Relaxed structures: NiSi

In NiSi, one Ni atom in 16 was replaced by Ti, Fe or Ag. All runs used one cell of 32 atoms, in which the atoms and the lattice relaxed.

Ti substituting for Ni in NiSi (Pnma), 1 in 16, relaxed in PBE:
32
Lattice="-5.254 0 -5.7404 5.2447 0 -5.7319 5.2494 -6.6433 0.0043" pbc="T T T"
Ni -0.095 -0.843 -10.416
Ni 2.557 -4.08 -9.635
Si 6.083 -5.813 -9.155
Si 0.936 -2.423 -9.05
Si 4.246 -4.141 -8.134
Si -1.003 -0.841 -8.138
Ti 8.026 -5.813 -7.654
Ni 2.633 -5.813 -7.48
Ni 2.655 -2.361 -7.508
Ni 5.232 -5.813 -6.851
Ni 5.304 -2.58 -6.784
Ni 0.055 -2.402 -6.788
Si 1.662 -4.091 -6.204
Si -3.587 -0.892 -6.208
Si 6.924 -4.203 -6.105
Si 1.675 -0.779 -6.109
Si 3.542 -5.813 -5.255
Si -1.687 -2.482 -5.309
Si 3.563 -2.5 -5.305
Si 8.778 -5.813 -5.21
Ni -0.09 -4.139 -4.68
Ni 5.216 -4.167 -4.619
Ni -0.033 -0.815 -4.623
Ni 2.597 -4.111 -3.996
Ni -2.652 -0.871 -4
Ni 2.561 -0.903 -3.899
Si 6.225 -5.813 -3.309
Si 0.941 -2.56 -3.314
Si 4.435 -4.006 -2.433
Si -0.814 -0.977 -2.437
Ni 2.659 -2.621 -1.772
Ni 5.298 -5.813 -1.109

Ti substituting for Ni in NiSi (Pnma), 1 in 16, relaxed in r2SCAN:
32
Lattice="-5.1848 0 -5.6847 5.1791 0 -5.6794 5.182 -6.6262 0.0026" pbc="T T T"
Ni -0.088 -0.843 -10.315
Ni 2.529 -4.073 -9.546
Si 5.994 -5.798 -9.078
Si 0.93 -2.416 -8.967
Si 4.197 -4.13 -8.054
Si -0.985 -0.84 -8.057
Ti 7.924 -5.798 -7.582
Ni 2.599 -5.798 -7.408
Ni 2.623 -2.356 -7.435
Ni 5.164 -5.798 -6.793
Ni 5.236 -2.568 -6.725
Ni 0.054 -2.402 -6.728
Si -3.536 -0.888 -6.15
Si 1.646 -4.082 -6.148
Si 6.839 -4.186 -6.047
Si 1.657 -0.784 -6.049
Si -1.666 -2.476 -5.254
Si 3.515 -2.494 -5.252
Si 3.498 -5.798 -5.206
Si 8.666 -5.798 -5.152
Ni 5.151 -4.152 -4.575
Ni -0.085 -4.126 -4.633
Ni -0.031 -0.818 -4.577
Ni 2.566 -4.104 -3.965
Ni -2.616 -0.866 -3.968
Ni 2.532 -0.896 -3.864
Si 6.137 -5.798 -3.28
Si 0.932 -2.554 -3.285
Si 4.385 -3.991 -2.416
Si -0.797 -0.978 -2.419
Ni 2.626 -2.613 -1.753
Ni 5.225 -5.798 -1.103

Fe substituting for Ni in NiSi (Pnma), 1 in 16, relaxed in PBE:
32
Lattice="-5.2102 0 -5.6893 5.2029 0 -5.6825 5.2065 -6.5956 0.0034" pbc="T T T"
Ni -0.058 -0.784 -10.286
Ni 2.56 -4.104 -9.602
Si 0.911 -2.469 -8.983
Si 6.18 -5.771 -8.944
Si 4.253 -4.115 -8.065
Si -0.953 -0.832 -8.069
Ni 2.632 -2.475 -7.456
Ni 2.641 -5.771 -7.446
Fe 7.847 -5.771 -7.435
Ni 5.223 -5.771 -6.757
Ni 0.037 -2.488 -6.764
Ni 5.244 -2.459 -6.76
Si 6.882 -4.143 -6.156
Si 1.676 -0.804 -6.159
Si 1.664 -4.119 -6.125
Si -3.542 -0.828 -6.128
Si 8.699 -5.771 -5.276
Si 3.539 -5.771 -5.207
Si -1.654 -2.476 -5.24
Si 3.552 -2.471 -5.237
Ni -0.054 -4.163 -4.601
Ni 5.184 -4.127 -4.609
Ni -0.023 -0.82 -4.613
Ni 2.564 -4.094 -3.928
Ni -2.643 -0.853 -3.931
Ni 2.563 -0.843 -3.917
Si 6.171 -5.771 -3.302
Si 0.915 -2.477 -3.297
Si 4.242 -4.155 -2.379
Si -0.965 -0.791 -2.382
Ni 2.635 -2.472 -1.77
Ni 5.267 -5.771 -1.072

Fe substituting for Ni in NiSi (Pnma), 1 in 16, relaxed in r2SCAN:
32
Lattice="-5.1504 0 -5.6405 5.1431 0 -5.6336 5.1467 -6.5541 0.0034" pbc="T T T"
Ni -0.056 -0.784 -10.196
Ni 2.532 -4.077 -9.521
Si 6.105 -5.735 -8.868
Si 0.9 -2.454 -8.904
Si 4.205 -4.089 -7.997
Si -0.942 -0.827 -8
Ni 2.608 -5.735 -7.379
Fe 7.755 -5.735 -7.367
Ni 2.599 -2.458 -7.39
Ni 5.161 -5.735 -6.703
Ni 0.034 -2.471 -6.709
Ni 5.181 -2.445 -6.705
Si 1.646 -4.093 -6.072
Si 6.808 -4.117 -6.1
Si -3.501 -0.823 -6.075
Si 1.661 -0.799 -6.103
Si 3.498 -5.735 -5.165
Si 8.598 -5.735 -5.23
Si -1.639 -2.457 -5.196
Si 3.508 -2.458 -5.193
Ni -0.052 -4.132 -4.559
Ni 5.127 -4.1 -4.566
Ni -0.02 -0.816 -4.57
Ni 2.536 -4.071 -3.897
Ni -2.611 -0.845 -3.901
Ni 2.536 -0.839 -3.884
Si 6.1 -5.735 -3.273
Si 0.903 -2.462 -3.267
Si 4.195 -4.128 -2.359
Si -0.952 -0.787 -2.363
Ni 2.603 -2.457 -1.753
Ni 5.204 -5.735 -1.067

Ag substituting for Ni in NiSi (Pnma), 1 in 16, relaxed in PBE:
32
Lattice="-5.1989 0 -5.6479 5.2084 0 -5.6568 5.2036 -6.8106 -0.0044" pbc="T T T"
Ni -0.03 -0.908 -10.256
Ni 2.571 -4.247 -9.525
Si 6.036 -5.959 -9.087
Si 0.963 -2.541 -8.948
Si 4.277 -4.255 -7.999
Si -0.926 -0.853 -7.994
Ag 7.848 -5.959 -7.453
Ni 2.642 -5.959 -7.42
Ni 2.655 -2.535 -7.413
Ni 5.234 -5.959 -6.727
Ni 5.245 -2.568 -6.714
Ni 0.041 -2.54 -6.709
Si 1.671 -4.251 -6.15
Si -3.532 -0.857 -6.145
Si 6.835 -4.165 -6.044
Si 1.632 -0.943 -6.039
Si 3.531 -5.959 -5.195
Si -1.675 -2.555 -5.183
Si 3.529 -2.552 -5.188
Si 8.836 -5.959 -5.038
Ni 5.142 -4.252 -4.58
Ni -0.035 -4.2 -4.603
Ni -0.061 -0.856 -4.576
Ni 2.567 -4.246 -3.932
Ni -2.637 -0.862 -3.927
Ni 2.566 -0.861 -3.873
Si 6.129 -5.959 -3.306
Si 0.958 -2.567 -3.296
Si 4.352 -4.176 -2.399
Si -0.852 -0.932 -2.395
Ni 2.65 -2.573 -1.761
Ni 5.249 -5.959 -1.073

Ag substituting for Ni in NiSi (Pnma), 1 in 16, relaxed in r2SCAN:
32
Lattice="-5.1448 0 -5.6011 5.1551 0 -5.6106 5.1499 -6.7581 -0.0048" pbc="T T T"
Ni -0.026 -0.899 -10.169
Ni 2.547 -4.213 -9.451
Si 5.969 -5.913 -9.009
Si 0.953 -2.52 -8.872
Si 4.235 -4.221 -7.938
Si -0.915 -0.847 -7.933
Ni 2.612 -5.913 -7.355
Ag 7.763 -5.913 -7.391
Ni 2.625 -2.516 -7.349
Ni 5.175 -5.913 -6.676
Ni 0.039 -2.521 -6.658
Ni 5.189 -2.547 -6.662
Si 1.657 -4.218 -6.094
Si -3.493 -0.851 -6.089
Si 6.764 -4.131 -5.993
Si 1.614 -0.938 -5.988
Si 3.494 -5.913 -5.154
Si -1.657 -2.536 -5.144
Si 3.493 -2.533 -5.149
Si 8.746 -5.913 -4.999
Ni -0.031 -4.17 -4.563
Ni 5.093 -4.219 -4.54
Ni -0.057 -0.85 -4.535
Ni 2.545 -4.212 -3.901
Ni -2.605 -0.857 -3.897
Ni 2.542 -0.855 -3.845
Si 6.065 -5.913 -3.275
Si 0.948 -2.548 -3.266
Si 4.309 -4.145 -2.382
Si -0.841 -0.923 -2.378
Ni 2.62 -2.552 -1.743
Ni 5.194 -5.913 -1.067
